Relaxed structures: Pt2SeTe3

The Se and Te atoms of Pt2SeTe3 were arranged in different patterns on the sites that they share. All patterns used one cell of 12 atoms with 8 of these sites, and the atoms and the lattice relaxed.

Pt2SeTe3 (P1), relaxed in PBEsol (VASP):
12
Lattice="-2.4159 -1.9857 -5.6268 -6.1359 1.993 0.1687 3.7141 3.9751 -5.7969" pbc="T T T"
Se -0.993 1.985 -10.171
Te -2.959 -0.001 -7.34
Te -2.962 3.976 -7.341
Te -0.08 1.995 -6.838
Pt 3.676 3.975 -5.787
Pt -2.457 1.991 -5.617
Se -4.71 1.987 -4.375
Te -1.881 0.007 -3.933
Te -1.884 3.984 -3.933
Pt 1.853 1.988 -2.932
Pt -4.28 0.004 -2.763
Te -3.797 1.996 -1.042

Pt2SeTe3 (P1), relaxed in rev-vdW-DF2 (CP2K):
12
Lattice="-2.5934 -2.0059 -5.7832 -6.3551 2.0231 0.0705 3.7464 4.0168 -5.8551" pbc="T T T"
Se -1.17 2.008 -10.377
Te -3.176 -0.001 -7.53
Te -3.184 4.022 -7.531
Te -0.22 2.02 -6.994
Pt -2.646 2.017 -5.771
Pt 3.701 4.017 -5.843
Se -4.924 2.014 -4.523
Te -2.027 0.012 -4.061
Te -2.035 4.035 -4.061
Pt 1.869 2.008 -2.968
Pt -4.478 0.009 -2.897
Te -3.974 2.026 -1.139

Pt2SeTe3 (Pm), relaxed in PBEsol (VASP):
{"group": "Pm", "cell": {"a": 5.07, "b": 3.981, "c": 6.879, "beta": 90.43}, "sites": [["Pt", "1a", 0.0065, 0, 0.0049], ["Pt", "1b", 0.9984, 0.5, 0.4955], ["Se", "1a", 0.7608, 0, 0.3293], ["Te", "1a", 0.2607, 0, 0.6666], ["Te", "1b", 0.2825, 0.5, 0.1705], ["Te", "1b", 0.7348, 0.5, 0.8338]]}

Pt2SeTe3 (Pm), relaxed in rev-vdW-DF2 (CP2K):
{"group": "Pm", "cell": {"a": 5.3, "b": 4.026, "c": 6.951, "beta": 90.57}, "sites": [["Pt", "1a", 0.0062, 0, 0.0056], ["Pt", "1b", 0.9976, 0.5, 0.4947], ["Se", "1a", 0.7668, 0, 0.3285], ["Te", "1a", 0.2564, 0, 0.667], ["Te", "1b", 0.279, 0.5, 0.171], ["Te", "1b", 0.7376, 0.5, 0.8339]]}

Pt2SeTe3 (C2/m), relaxed in PBEsol (VASP):
{"group": "C2/m", "cell": {"a": 10.156, "b": 7.951, "c": 8.536, "beta": 126.24}, "sites": [["Pt", "4g", 0, 0.2438, 0], ["Pt", "4i", 0.2479, 0, 0.4956], ["Se", "4i", 0.0361, 0, 0.831], ["Te", "4i", 0.0451, 0.5, 0.8326], ["Te", "8j", 0.1971, 0.2484, 0.6678]]}

Pt2SeTe3 (C2/m), relaxed in rev-vdW-DF2 (CP2K):
{"group": "C2/m", "cell": {"a": 10.633, "b": 8.036, "c": 8.727, "beta": 127.17}, "sites": [["Pt", "4h", 0, 0.2572, 0.5], ["Pt", "4i", 0.2479, 0.5, 0.9948], ["Se", "4i", 0.0323, 0.5, 0.3305], ["Te", "4i", 0.0431, 0, 0.3323], ["Te", "8j", 0.1989, 0.2519, 0.168]]}

Pt2SeTe3 (P-1), relaxed in PBEsol (VASP):
{"group": "P-1", "cell": {"a": 6.442, "b": 6.472, "c": 7.945, "alpha": 108.09, "beta": 107.81, "gamma": 103.96}, "sites": [["Pt", "2i", 0.0069, 0.5031, 0.7525], ["Pt", "2i", 0.4979, 0.0004, 0.2437], ["Se", "2i", 0.4561, 0.7119, 0.9171], ["Te", "2i", 0.0269, 0.8003, 0.0816], ["Te", "2i", 0.0325, 0.8018, 0.5841], ["Te", "2i", 0.4604, 0.7027, 0.4137]]}

Pt2SeTe3 (P-1), relaxed in rev-vdW-DF2 (CP2K):
{"group": "P-1", "cell": {"a": 6.662, "b": 6.696, "c": 8.027, "alpha": 107.63, "beta": 107.41, "gamma": 105.99}, "sites": [["Pt", "2i", 0.2546, 0.2509, 0.2469], ["Pt", "2i", 0.255, 0.2579, 0.7573], ["Se", "2i", 0.4653, 0.7023, 0.9182], ["Te", "2i", 0.0443, 0.7912, 0.5859], ["Te", "2i", 0.0533, 0.7833, 0.0808], ["Te", "2i", 0.4504, 0.7155, 0.4167]]}
